Relaxed structures: GaAlAs2

One point defect at a time was put into GaAlAs2: Al vacancy; Ga vacancy; As-on-Ga antisite. The perfect cell has 32 atoms. Its lattice was held, and the atoms relaxed.

A neutral Al vacancy in GaAlAs2 (P2/m), 32-atom cell, relaxed in PBEsol (GPAW):
31
Lattice="-4.6468 0 -6.7188 6.967 8.0553 0.0024 6.967 -8.0553 0.0024" pbc="T T T"
As 2.32 -4.024 -5.483
As 5.816 -2.01 -5.525
As 2.267 0 -5.481
As 5.816 2.01 -5.525
As 2.32 4.024 -5.483
As -1.325 -1.784 -5.429
As 9.576 0 -5.428
As -1.325 1.784 -5.429
Al 4.692 -4.089 -4.702
Ga 1.029 -2.032 -4.668
Ga 8.176 -1.931 -4.69
Al 4.612 0 -4.675
Ga 8.176 1.931 -4.69
Ga 1.029 2.032 -4.668
Al 4.692 4.089 -4.702
Ga 1.202 -2.055 -2.182
Ga 8.069 -1.99 -2.193
Ga 8.069 1.99 -2.193
Ga 1.202 2.055 -2.182
Al 4.685 -3.956 -2.116
Al 4.606 0 -2.074
Al 4.685 3.956 -2.116
Al 11.672 0 -1.398
As 10.424 -2.08 -1.292
As 10.424 2.08 -1.292
As 6.989 -4.021 -1.221
As 3.471 -2.008 -1.155
As 0.152 0 -1.182
As 6.937 0 -1.221
As 3.471 2.008 -1.155
As 6.989 4.021 -1.221

A neutral Ga vacancy in GaAlAs2 (P2/m), 32-atom cell, relaxed in PBEsol (GPAW):
31
Lattice="-4.6468 0 -6.7188 6.967 8.0553 0.0024 6.967 -8.0553 0.0024" pbc="T T T"
As 2.307 -4.015 -5.482
As -1.18 -2.016 -5.488
As 5.787 -2.012 -5.485
As 9.274 -0.013 -5.479
As 2.155 0.231 -5.463
As -0.941 2.014 -5.458
As 5.742 2.014 -5.478
As 2.155 3.796 -5.463
Al 4.675 -4.103 -4.726
Ga 8.155 -2.108 -4.663
Ga 1.188 -1.919 -4.666
Al 4.513 -0.019 -4.722
Al -2.292 0.075 -4.729
Al 4.513 4.046 -4.722
Ga 8.079 2.014 -4.617
Ga 1.222 -2.067 -2.18
Ga 8.189 -1.96 -2.178
Al 4.616 -4.059 -2.133
Al 4.69 -0.051 -2.143
Al 11.583 0.031 -2.13
Ga 8.101 2.014 -2.123
Al 4.69 4.079 -2.143
Ga 1.233 2.014 -1.443
As 6.954 -3.949 -1.236
As 3.52 -2.026 -1.226
As 10.487 -2.002 -1.224
As -0.013 -0.078 -1.239
As 6.974 -0.004 -1.184
As 3.65 2.014 -1.203
As 10.431 2.014 -1.217
As 6.974 4.032 -1.184

A neutral As-on-Ga antisite in GaAlAs2 (P2/m), 32-atom cell, relaxed in PBEsol (GPAW):
32
Lattice="-4.6468 0 -6.7188 6.967 8.0553 0.0024 6.967 -8.0553 0.0024" pbc="T T T"
As 2.279 -4.036 -5.556
As 9.246 0.008 -5.553
As -1.157 -1.994 -5.481
As 5.81 -2.034 -5.479
As -1.373 2.014 -5.498
As 5.824 2.014 -5.48
As 2.434 -0.114 -5.419
As 2.434 4.141 -5.419
As 1.153 2.014 -4.755
Al 4.559 -3.986 -4.651
Al -2.408 -0.041 -4.654
Ga 1.148 -2.059 -4.584
Ga 8.115 -1.969 -4.582
Al 4.743 -0.003 -4.584
Ga 8.14 2.014 -4.598
Al 4.743 4.03 -4.584
Ga 1.164 2.014 -2.165
Al 4.611 -4.029 -2.09
Ga 1.174 -2.042 -2.11
Ga 8.141 -1.986 -2.108
Al 11.578 0.002 -2.088
Ga 8.129 2.014 -2.102
Al 4.666 -0.001 -2.02
Al 4.666 4.028 -2.02
As 6.954 -4.021 -1.311
As -0.013 -0.006 -1.314
As 3.49 -2.014 -1.218
As 10.457 -2.013 -1.215
As 6.985 0.005 -1.163
As 3.464 2.014 -1.24
As 10.453 2.014 -1.219
As 6.985 4.022 -1.163
